Relaxed structures: Pb3CdSeTe3

Films of Pb3CdSeTe3 with (010) faces were cut to different thicknesses. Each has the bulk's composition, and bare surfaces. Indices refer to the conventional cell of the ordered crystal (Amm2). The in-plane lattice was held at the bulk's, and all atoms relaxed.

Pb3CdSeTe3 (Amm2), relaxed in HSE06:
{"group": "Amm2", "cell": {"a": 4.433, "b": 8.882, "c": 13.057}, "sites": [["Cd", "2a", 0, 0, 0.216], ["Pb", "2a", 0, 0, 0.7453], ["Pb", "4e", 0.5, 0.2406, 0.0013], ["Se", "2a", 0, 0, 0.0074], ["Te", "2a", 0, 0, 0.5122], ["Te", "4e", 0.5, 0.2272, 0.2582]]}

Pb3CdSeTe3 (Amm2), relaxed in PBEsol:
{"group": "Amm2", "cell": {"a": 4.388, "b": 8.782, "c": 12.743}, "sites": [["Cd", "2a", 0, 0, 0.2235], ["Pb", "2a", 0, 0, 0.7469], ["Pb", "4e", 0.5, 0.2395, 0.0035], ["Se", "2a", 0, 0, 0.006], ["Te", "2a", 0, 0, 0.5038], ["Te", "4e", 0.5, 0.2287, 0.2564]]}

Pb3CdSeTe3 (Amm2), relaxed in r2SCAN+rVV10:
{"group": "Amm2", "cell": {"a": 4.418, "b": 8.851, "c": 12.883}, "sites": [["Cd", "2a", 0, 0, 0.2213], ["Pb", "2a", 0, 0, 0.7458], ["Pb", "4e", 0.5, 0.2396, 0.0026], ["Se", "2a", 0, 0, 0.0074], ["Te", "2a", 0, 0, 0.5067], ["Te", "4e", 0.5, 0.2286, 0.2568]]}

The (010) surface of Pb3CdSeTe3 (Amm2), 8.8 Å film, relaxed in HSE06:
16
Lattice="13.0574 0 0 0 4.4331 0 0 0 21.598" pbc="T T F"
Te 3.707 2.217 6.143
Pb 6.603 2.217 6.696
Cd 2.645 0 7.421
Te 0.106 0 8.471
Se 6.65 0 8.494
Pb 9.597 0 8.518
Te 9.787 2.217 10.538
Pb 0.076 2.217 10.555
Pb 6.604 2.217 11.043
Te 3.259 2.217 11.06
Se 0.121 0 13.104
Pb 3.068 0 13.08
Te 6.634 0 13.127
Cd 9.174 0 14.177
Pb 0.075 2.217 14.902
Te 10.236 2.217 15.455

The (010) surface of Pb3CdSeTe3 (Amm2), 8.8 Å film, relaxed in PBEsol:
16
Lattice="12.7438 0 0 0 4.3881 0 0 0 21.598" pbc="T T F"
Te 3.696 2.194 6.443
Pb 6.546 2.194 7.082
Cd 2.707 0 7.83
Te 12.705 0 8.228
Se 6.412 0 8.898
Pb 9.33 0 8.888
Pb 12.74 2.194 10.334
Te 3.211 2.194 10.656
Te 9.583 2.194 10.942
Pb 6.368 2.194 11.264
Se 0.04 0 12.7
Pb 2.959 0 12.71
Te 6.333 0 13.37
Cd 9.078 0 13.768
Pb 0.174 2.194 14.516
Te 10.068 2.194 15.155

The (010) surface of Pb3CdSeTe3 (Amm2), 8.8 Å film, relaxed in r2SCAN:
16
Lattice="13.053 0 0 0 4.4403 0 0 0 21.598" pbc="T T F"
Te 3.76 2.22 6.28
Pb 6.641 2.22 6.879
Cd 2.715 0 7.591
Te 0.043 0 8.294
Se 6.613 0 8.692
Pb 9.549 0 8.701
Pb 0.032 2.22 10.395
Te 9.807 2.22 10.734
Te 3.281 2.22 10.864
Pb 6.559 2.22 11.203
Se 0.086 0 12.906
Pb 3.022 0 12.897
Te 6.569 0 13.304
Cd 9.241 0 14.007
Pb 0.115 2.22 14.719
Te 10.286 2.22 15.318

The (010) surface of Pb3CdSeTe3 (Amm2), 13.2 Å film, relaxed in HSE06 (doubtful: the cell's symmetry or starting geometry may have kept it from a lower structure):
24
Lattice="13.0574 0 0 0 4.4331 0 0 0 25.9888" pbc="T T F"
Te 3.426 2.217 6.558
Pb 6.32 2.217 6.687
Cd 2.872 0 8.28
Se 6.752 0 8.509
Te 12.977 0 8.462
Pb 9.98 0 8.845
Te 3.229 2.217 10.601
Pb 0.046 2.217 10.69
Pb 6.293 2.217 10.712
Te 9.739 2.217 10.989
Se 0.062 0 12.994
Pb 3.274 0 12.994
Te 6.488 0 12.994
Cd 10.536 0 12.994
Te 9.739 2.217 15
Pb 0.046 2.217 15.299
Pb 6.293 2.217 15.277
Te 3.229 2.217 15.388
Pb 9.98 0 17.144
Se 6.752 0 17.48
Te 12.977 0 17.527
Cd 2.872 0 17.709
Pb 6.32 2.217 19.302
Te 3.426 2.217 19.431

The (010) surface of Pb3CdSeTe3 (Amm2), 13.2 Å film, relaxed in PBEsol (doubtful: the cell's symmetry or starting geometry may have kept it from a lower structure):
24
Lattice="12.7438 0 0 0 4.3881 0 0 0 25.9888" pbc="T T F"
Te 3.32 2.194 6.645
Pb 6.199 2.194 6.764
Cd 2.878 0 8.412
Te 12.688 0 8.506
Se 6.539 0 8.609
Pb 9.708 0 8.844
Te 3.14 2.194 10.628
Pb 0 2.194 10.732
Pb 6.185 2.194 10.747
Te 9.487 2.194 11.006
Se 0.038 0 12.994
Pb 3.207 0 12.994
Te 6.479 0 12.994
Cd 10.169 0 12.994
Te 9.487 2.194 14.983
Pb 6.185 2.194 15.242
Pb 0 2.194 15.257
Te 3.14 2.194 15.361
Pb 9.708 0 17.144
Se 6.539 0 17.379
Te 12.688 0 17.482
Cd 2.878 0 17.576
Pb 6.199 2.194 19.224
Te 3.32 2.194 19.343

The (010) surface of Pb3CdSeTe3 (Amm2), 13.2 Å film, relaxed in r2SCAN (doubtful: the cell's symmetry or starting geometry may have kept it from a lower structure):
24
Lattice="13.053 0 0 0 4.4403 0 0 0 25.9888" pbc="T T F"
Te 3.421 2.22 6.546
Pb 6.322 2.22 6.684
Cd 2.901 0 8.293
Te 12.983 0 8.446
Se 6.72 0 8.519
Pb 9.977 0 8.814
Te 3.226 2.22 10.597
Pb 0.043 2.22 10.683
Pb 6.305 2.22 10.709
Te 9.738 2.22 10.97
Se 0.042 0 12.994
Pb 3.268 0 12.994
Te 6.504 0 12.994
Cd 10.498 0 12.994
Te 9.738 2.22 15.019
Pb 0.043 2.22 15.306
Pb 6.305 2.22 15.28
Te 3.226 2.22 15.391
Pb 9.977 0 17.175
Se 6.72 0 17.47
Te 12.983 0 17.543
Cd 2.901 0 17.695
Pb 6.322 2.22 19.305
Te 3.421 2.22 19.442

The (010) surface of Pb3CdSeTe3 (Amm2), 17.6 Å film, relaxed in HSE06:
32
Lattice="13.0574 0 0 0 4.4331 0 0 0 30.3796" pbc="T T F"
Te 3.571 2.217 6.22
Pb 6.483 2.217 6.503
Cd 2.684 0 7.693
Se 6.736 0 8.315
Te 13.027 0 8.399
Pb 9.726 0 8.695
Pb 0.057 2.217 10.526
Te 3.217 2.217 10.483
Pb 6.4 2.217 10.698
Te 9.703 2.217 10.771
Pb 3.313 0 12.641
Te 6.432 0 12.832
Se 13.02 0 13.035
Cd 10.379 0 13.354
Pb 0.017 2.217 15.028
Te 9.696 2.217 14.992
Te 3.167 2.217 15.388
Pb 6.545 2.217 15.351
Cd 3.85 0 17.026
Se 6.491 0 17.345
Te 12.961 0 17.548
Pb 9.842 0 17.738
Te 3.175 2.217 19.609
Pb 12.929 2.217 19.682
Pb 6.585 2.217 19.853
Te 9.745 2.217 19.896
Pb 3.197 0 21.685
Te 6.499 0 21.98
Se 0.207 0 22.065
Cd 9.212 0 22.687
Pb 13.011 2.217 23.877
Te 10.099 2.217 24.159

The (010) surface of Pb3CdSeTe3 (Amm2), 17.6 Å film, relaxed in PBEsol:
32
Lattice="12.7438 0 0 0 4.3881 0 0 0 30.3796" pbc="T T F"
Te 3.394 2.194 6.561
Pb 6.288 2.194 6.722
Cd 2.8 0 8.24
Te 12.677 0 8.473
Se 6.527 0 8.56
Pb 9.552 0 8.886
Te 3.13 2.194 10.574
Pb 12.726 2.194 10.622
Pb 6.235 2.194 10.792
Te 9.482 2.194 11.009
Pb 3.234 0 12.816
Te 6.39 0 12.958
Se 12.723 0 12.989
Cd 10.033 0 13.242
Te 9.51 2.194 15.036
Pb 12.738 2.194 14.995
Te 3.138 2.194 15.344
Pb 6.366 2.194 15.385
Cd 3.661 0 17.138
Te 0.018 0 17.422
Se 6.351 0 17.39
Pb 9.606 0 17.564
Te 3.11 2.194 19.371
Pb 12.607 2.194 19.588
Pb 6.354 2.194 19.757
Te 9.502 2.194 19.806
Pb 3.18 0 21.493
Se 0.155 0 21.82
Te 6.305 0 21.907
Cd 9.171 0 22.14
Pb 12.66 2.194 23.658
Te 9.766 2.194 23.818

The (010) surface of Pb3CdSeTe3 (Amm2), 17.6 Å film, relaxed in r2SCAN:
32
Lattice="13.053 0 0 0 4.4403 0 0 0 30.3796" pbc="T T F"
Te 3.566 2.22 6.305
Pb 6.48 2.22 6.541
Cd 2.764 0 7.861
Se 6.723 0 8.367
Te 13.023 0 8.352
Pb 9.729 0 8.702
Pb 0.036 2.22 10.488
Te 3.221 2.22 10.489
Pb 6.397 2.22 10.72
Te 9.718 2.22 10.795
Pb 3.302 0 12.679
Te 6.437 0 12.868
Se 12.996 0 12.997
Cd 10.337 0 13.299
Pb 0 2.22 14.994
Te 9.696 2.22 14.988
Te 3.169 2.22 15.392
Pb 6.526 2.22 15.386
Cd 3.811 0 17.08
Se 6.47 0 17.382
Te 12.963 0 17.512
Pb 9.829 0 17.701
Te 3.191 2.22 19.585
Pb 12.923 2.22 19.66
Pb 6.562 2.22 19.891
Te 9.747 2.22 19.89
Pb 3.202 0 21.678
Se 0.197 0 22.013
Te 6.496 0 22.028
Cd 9.291 0 22.519
Pb 13.007 2.22 23.839
Te 10.092 2.22 24.075

The (010) surface of Pb3CdSeTe3 (Amm2), 22.0 Å film, relaxed in HSE06 (doubtful: the cell's symmetry or starting geometry may have kept it from a lower structure):
40
Lattice="13.0574 0 0 0 4.4331 0 0 0 34.7704" pbc="T T F"
Te 3.51 2.217 6.419
Pb 6.408 2.217 6.596
Cd 2.768 0 8.029
Se 6.751 0 8.42
Te 12.98 0 8.356
Pb 9.806 0 8.786
Pb 0.01 2.217 10.513
Te 3.219 2.217 10.534
Pb 6.325 2.217 10.69
Te 9.732 2.217 10.879
Pb 3.278 0 12.797
Te 6.428 0 12.899
Se 13.052 0 12.934
Cd 10.446 0 13.238
Pb 0.086 2.217 15.023
Te 9.668 2.217 14.962
Pb 6.42 2.217 15.269
Te 3.205 2.217 15.372
Cd 3.625 0 17.385
Se 6.426 0 17.385
Pb 9.966 0 17.385
Te 12.946 0 17.385
Te 3.205 2.217 19.398
Pb 6.42 2.217 19.501
Pb 0.086 2.217 19.748
Te 9.668 2.217 19.808
Cd 10.446 0 21.532
Se 13.052 0 21.836
Te 6.428 0 21.872
Pb 3.278 0 21.973
Te 9.732 2.217 23.892
Pb 6.325 2.217 24.08
Te 3.219 2.217 24.236
Pb 0.01 2.217 24.257
Pb 9.806 0 25.985
Se 6.751 0 26.35
Te 12.98 0 26.415
Cd 2.768 0 26.742
Pb 6.408 2.217 28.174
Te 3.51 2.217 28.352

The (010) surface of Pb3CdSeTe3 (Amm2), 22.0 Å film, relaxed in PBEsol (doubtful: the cell's symmetry or starting geometry may have kept it from a lower structure):
40
Lattice="12.7438 0 0 0 4.3881 0 0 0 34.7704" pbc="T T F"
Te 3.332 2.194 6.627
Pb 6.217 2.194 6.748
Cd 2.81 0 8.354
Te 12.651 0 8.462
Se 6.516 0 8.592
Pb 9.594 0 8.905
Te 3.118 2.194 10.626
Pb 12.71 2.194 10.636
Pb 6.193 2.194 10.767
Te 9.472 2.194 11.038
Pb 3.209 0 12.922
Se 0.007 0 12.961
Te 6.393 0 12.976
Cd 10.101 0 13.183
Pb 0.032 2.194 15.045
Te 9.487 2.194 15.011
Pb 6.307 2.194 15.3
Te 3.146 2.194 15.39
Te 0 0 17.385
Cd 3.502 0 17.385
Se 6.325 0 17.385
Pb 9.716 0 17.385
Te 3.146 2.194 19.381
Pb 6.307 2.194 19.471
Pb 0.032 2.194 19.726
Te 9.487 2.194 19.76
Cd 10.101 0 21.587
Se 0.007 0 21.809
Pb 3.209 0 21.848
Te 6.393 0 21.795
Te 9.472 2.194 23.732
Pb 6.193 2.194 24.004
Te 3.118 2.194 24.145
Pb 12.71 2.194 24.134
Pb 9.594 0 25.865
Se 6.516 0 26.179
Te 12.651 0 26.309
Cd 2.81 0 26.417
Pb 6.217 2.194 28.022
Te 3.332 2.194 28.143

The (010) surface of Pb3CdSeTe3 (Amm2), 22.0 Å film, relaxed in r2SCAN (doubtful: the cell's symmetry or starting geometry may have kept it from a lower structure):
40
Lattice="13.053 0 0 0 4.4403 0 0 0 34.7704" pbc="T T F"
Te 3.494 2.22 6.422
Pb 6.398 2.22 6.591
Cd 2.809 0 8.079
Te 12.981 0 8.324
Se 6.728 0 8.426
Pb 9.811 0 8.758
Pb 0.01 2.22 10.49
Te 3.216 2.22 10.522
Pb 6.334 2.22 10.68
Te 9.731 2.22 10.866
Pb 3.273 0 12.805
Te 6.439 0 12.898
Se 13.036 0 12.918
Cd 10.416 0 13.195
Pb 0.075 2.22 15.011
Te 9.677 2.22 14.958
Pb 6.431 2.22 15.271
Te 3.204 2.22 15.362
Cd 3.602 0 17.385
Se 6.415 0 17.385
Pb 9.96 0 17.385
Te 12.957 0 17.385
Te 3.204 2.22 19.408
Pb 6.431 2.22 19.5
Pb 0.075 2.22 19.759
Te 9.677 2.22 19.812
Cd 10.416 0 21.576
Te 6.439 0 21.872
Se 13.036 0 21.853
Pb 3.273 0 21.965
Te 9.731 2.22 23.904
Pb 6.334 2.22 24.09
Te 3.216 2.22 24.249
Pb 0.01 2.22 24.28
Pb 9.811 0 26.013
Se 6.728 0 26.344
Te 12.981 0 26.446
Cd 2.809 0 26.691
Pb 6.398 2.22 28.179
Te 3.494 2.22 28.348

The (010) surface of Pb3CdSeTe3 (Amm2), 22.0 Å film, relaxed in r2SCAN+rVV10 (doubtful: the cell's symmetry or starting geometry may have kept it from a lower structure):
40
Lattice="12.8839 0 0 0 4.4185 0 0 0 34.7704" pbc="T T F"
Te 3.415 2.209 6.52
Pb 6.308 2.209 6.677
Cd 2.846 0 8.238
Te 12.81 0 8.383
Se 6.576 0 8.525
Pb 9.696 0 8.791
Te 3.168 2.209 10.584
Pb 12.88 2.209 10.554
Pb 6.269 2.209 10.732
Te 9.594 2.209 10.916
Pb 3.23 0 12.875
Te 6.418 0 12.945
Se 12.862 0 12.935
Cd 10.215 0 13.163
Pb 0.044 2.209 15.023
Te 9.578 2.209 14.984
Pb 6.368 2.209 15.289
Te 3.172 2.209 15.37
Cd 3.533 0 17.385
Se 6.359 0 17.385
Pb 9.822 0 17.385
Te 12.837 0 17.385
Te 3.172 2.209 19.401
Pb 6.368 2.209 19.481
Pb 0.044 2.209 19.747
Te 9.578 2.209 19.786
Cd 10.215 0 21.607
Te 6.418 0 21.826
Se 12.862 0 21.836
Pb 3.23 0 21.896
Te 9.594 2.209 23.854
Pb 6.269 2.209 24.039
Te 3.168 2.209 24.187
Pb 12.88 2.209 24.216
Pb 9.696 0 25.979
Se 6.576 0 26.245
Te 12.81 0 26.387
Cd 2.846 0 26.532
Pb 6.308 2.209 28.094
Te 3.415 2.209 28.25
